Relaxed structures: In7P4As3

The P and As atoms of In7P4As3 were arranged in different patterns on the sites that they share. All patterns used one cell of 14 atoms with 7 of these sites, and the atoms and the lattice relaxed.

In7P4As3 (R3m), R3m order with 29% unlike pairs, relaxed in HSE06 (VASP):
{"group": "R3m", "cell": {"a": 4.232, "c": 72.608}, "sites": [["As", "3a", 0, 0, 0.036], ["As", "3a", 0, 0, 0.3203], ["As", "3a", 0, 0, 0.4649], ["In", "3a", 0, 0, 0.1443], ["In", "3a", 0, 0, 0.2839], ["In", "3a", 0, 0, 0.4286], ["In", "3a", 0, 0, 0.5707], ["In", "3a", 0, 0, 0.7154], ["In", "3a", 0, 0, 0.8575], ["In", "3a", 0, 0, 0.9997], ["P", "3a", 0, 0, 0.1795], ["P", "3a", 0, 0, 0.606], ["P", "3a", 0, 0, 0.7506], ["P", "3a", 0, 0, 0.8927]]}

In7P4As3 (R3m), R3m order with 29% unlike pairs, relaxed in PBEsol (VASP):
{"group": "R3m", "cell": {"a": 4.221, "c": 72.385}, "sites": [["As", "3a", 0, 0, 0.036], ["As", "3a", 0, 0, 0.3202], ["As", "3a", 0, 0, 0.4649], ["In", "3a", 0, 0, 0.1444], ["In", "3a", 0, 0, 0.2838], ["In", "3a", 0, 0, 0.4286], ["In", "3a", 0, 0, 0.5706], ["In", "3a", 0, 0, 0.7155], ["In", "3a", 0, 0, 0.8575], ["In", "3a", 0, 0, 0.9997], ["P", "3a", 0, 0, 0.1796], ["P", "3a", 0, 0, 0.6059], ["P", "3a", 0, 0, 0.7507], ["P", "3a", 0, 0, 0.8927]]}

In7P4As3 (R3m), R3m order with 29% unlike pairs, relaxed in r2SCAN (VASP):
{"group": "R3m", "cell": {"a": 4.236, "c": 72.668}, "sites": [["As", "3a", 0, 0, 0.036], ["As", "3a", 0, 0, 0.3202], ["As", "3a", 0, 0, 0.4649], ["In", "3a", 0, 0, 0.1443], ["In", "3a", 0, 0, 0.2839], ["In", "3a", 0, 0, 0.4286], ["In", "3a", 0, 0, 0.5707], ["In", "3a", 0, 0, 0.7154], ["In", "3a", 0, 0, 0.8575], ["In", "3a", 0, 0, 0.9997], ["P", "3a", 0, 0, 0.1795], ["P", "3a", 0, 0, 0.606], ["P", "3a", 0, 0, 0.7506], ["P", "3a", 0, 0, 0.8927]]}

In7P4As3 (R3m), R3m order with 29% unlike pairs, relaxed in MS0 (VASP):
{"group": "R3m", "cell": {"a": 4.244, "c": 72.845}, "sites": [["As", "3a", 0, 0, 0.0359], ["As", "3a", 0, 0, 0.3203], ["As", "3a", 0, 0, 0.4649], ["In", "3a", 0, 0, 0.1444], ["In", "3a", 0, 0, 0.2839], ["In", "3a", 0, 0, 0.4286], ["In", "3a", 0, 0, 0.5707], ["In", "3a", 0, 0, 0.7153], ["In", "3a", 0, 0, 0.8575], ["In", "3a", 0, 0, 0.9997], ["P", "3a", 0, 0, 0.1796], ["P", "3a", 0, 0, 0.6059], ["P", "3a", 0, 0, 0.7505], ["P", "3a", 0, 0, 0.8927]]}

In7P4As3 (R3m), R3m order with 43% unlike pairs, relaxed in HSE06 (VASP):
{"group": "R3m", "cell": {"a": 4.232, "c": 72.6}, "sites": [["As", "3a", 0, 0, 0.3926], ["As", "3a", 0, 0, 0.5348], ["As", "3a", 0, 0, 0.9637], ["In", "3a", 0, 0, 0.0001], ["In", "3a", 0, 0, 0.1422], ["In", "3a", 0, 0, 0.2843], ["In", "3a", 0, 0, 0.429], ["In", "3a", 0, 0, 0.5711], ["In", "3a", 0, 0, 0.7132], ["In", "3a", 0, 0, 0.8554], ["P", "3a", 0, 0, 0.1069], ["P", "3a", 0, 0, 0.2491], ["P", "3a", 0, 0, 0.678], ["P", "3a", 0, 0, 0.8202]]}

In7P4As3 (R3m), R3m order with 43% unlike pairs, relaxed in PBEsol (VASP):
{"group": "R3m", "cell": {"a": 4.221, "c": 72.381}, "sites": [["As", "3a", 0, 0, 0.3927], ["As", "3a", 0, 0, 0.5348], ["As", "3a", 0, 0, 0.9637], ["In", "3a", 0, 0, 0.0001], ["In", "3a", 0, 0, 0.1422], ["In", "3a", 0, 0, 0.2843], ["In", "3a", 0, 0, 0.429], ["In", "3a", 0, 0, 0.5712], ["In", "3a", 0, 0, 0.7132], ["In", "3a", 0, 0, 0.8553], ["P", "3a", 0, 0, 0.1069], ["P", "3a", 0, 0, 0.2491], ["P", "3a", 0, 0, 0.678], ["P", "3a", 0, 0, 0.8201]]}

In7P4As3 (R3m), R3m order with 43% unlike pairs, relaxed in r2SCAN (VASP):
{"group": "R3m", "cell": {"a": 4.236, "c": 72.668}, "sites": [["As", "3a", 0, 0, 0.3927], ["As", "3a", 0, 0, 0.5348], ["As", "3a", 0, 0, 0.9637], ["In", "3a", 0, 0, 0.0001], ["In", "3a", 0, 0, 0.1422], ["In", "3a", 0, 0, 0.2843], ["In", "3a", 0, 0, 0.429], ["In", "3a", 0, 0, 0.5711], ["In", "3a", 0, 0, 0.7132], ["In", "3a", 0, 0, 0.8554], ["P", "3a", 0, 0, 0.1069], ["P", "3a", 0, 0, 0.2491], ["P", "3a", 0, 0, 0.678], ["P", "3a", 0, 0, 0.8202]]}

In7P4As3 (R3m), R3m order with 43% unlike pairs, relaxed in MS0 (VASP):
{"group": "R3m", "cell": {"a": 4.245, "c": 72.811}, "sites": [["As", "3a", 0, 0, 0.0363], ["As", "3a", 0, 0, 0.4653], ["As", "3a", 0, 0, 0.6073], ["In", "3a", 0, 0, 0.1446], ["In", "3a", 0, 0, 0.2866], ["In", "3a", 0, 0, 0.429], ["In", "3a", 0, 0, 0.571], ["In", "3a", 0, 0, 0.7157], ["In", "3a", 0, 0, 0.8579], ["In", "3a", 0, 0, 0.9999], ["P", "3a", 0, 0, 0.1798], ["P", "3a", 0, 0, 0.3219], ["P", "3a", 0, 0, 0.7509], ["P", "3a", 0, 0, 0.8931]]}

In7P4As3 (R3m), R3m order with 14% unlike pairs, relaxed in HSE06 (VASP):
{"group": "R3m", "cell": {"a": 4.232, "c": 72.602}, "sites": [["As", "3a", 0, 0, 0.0377], ["As", "3a", 0, 0, 0.322], ["As", "3a", 0, 0, 0.6063], ["In", "3a", 0, 0, 0.0014], ["In", "3a", 0, 0, 0.1435], ["In", "3a", 0, 0, 0.2857], ["In", "3a", 0, 0, 0.4303], ["In", "3a", 0, 0, 0.5699], ["In", "3a", 0, 0, 0.7171], ["In", "3a", 0, 0, 0.8567], ["P", "3a", 0, 0, 0.1788], ["P", "3a", 0, 0, 0.4656], ["P", "3a", 0, 0, 0.7523], ["P", "3a", 0, 0, 0.892]]}

In7P4As3 (R3m), R3m order with 14% unlike pairs, relaxed in PBEsol (VASP):
{"group": "R3m", "cell": {"a": 4.221, "c": 72.396}, "sites": [["As", "3a", 0, 0, 0.0378], ["As", "3a", 0, 0, 0.322], ["As", "3a", 0, 0, 0.6062], ["In", "3a", 0, 0, 0.0015], ["In", "3a", 0, 0, 0.1435], ["In", "3a", 0, 0, 0.2857], ["In", "3a", 0, 0, 0.4304], ["In", "3a", 0, 0, 0.5698], ["In", "3a", 0, 0, 0.7173], ["In", "3a", 0, 0, 0.8567], ["P", "3a", 0, 0, 0.1788], ["P", "3a", 0, 0, 0.4656], ["P", "3a", 0, 0, 0.7525], ["P", "3a", 0, 0, 0.8919]]}

In7P4As3 (R3m), R3m order with 14% unlike pairs, relaxed in r2SCAN (VASP):
{"group": "R3m", "cell": {"a": 4.237, "c": 72.672}, "sites": [["As", "3a", 0, 0, 0.3937], ["As", "3a", 0, 0, 0.678], ["As", "3a", 0, 0, 0.9623], ["In", "3a", 0, 0, 0.1433], ["In", "3a", 0, 0, 0.2828], ["In", "3a", 0, 0, 0.4301], ["In", "3a", 0, 0, 0.5697], ["In", "3a", 0, 0, 0.7143], ["In", "3a", 0, 0, 0.8565], ["In", "3a", 0, 0, 0.9986], ["P", "3a", 0, 0, 0.108], ["P", "3a", 0, 0, 0.2476], ["P", "3a", 0, 0, 0.5344], ["P", "3a", 0, 0, 0.8212]]}

In7P4As3 (R3m), R3m order with 14% unlike pairs, relaxed in MS0 (VASP):
{"group": "R3m", "cell": {"a": 4.244, "c": 72.854}, "sites": [["As", "3a", 0, 0, 0.3936], ["As", "3a", 0, 0, 0.678], ["As", "3a", 0, 0, 0.9623], ["In", "3a", 0, 0, 0.1432], ["In", "3a", 0, 0, 0.2829], ["In", "3a", 0, 0, 0.4299], ["In", "3a", 0, 0, 0.5697], ["In", "3a", 0, 0, 0.7142], ["In", "3a", 0, 0, 0.8566], ["In", "3a", 0, 0, 0.9986], ["P", "3a", 0, 0, 0.108], ["P", "3a", 0, 0, 0.2477], ["P", "3a", 0, 0, 0.5345], ["P", "3a", 0, 0, 0.8213]]}
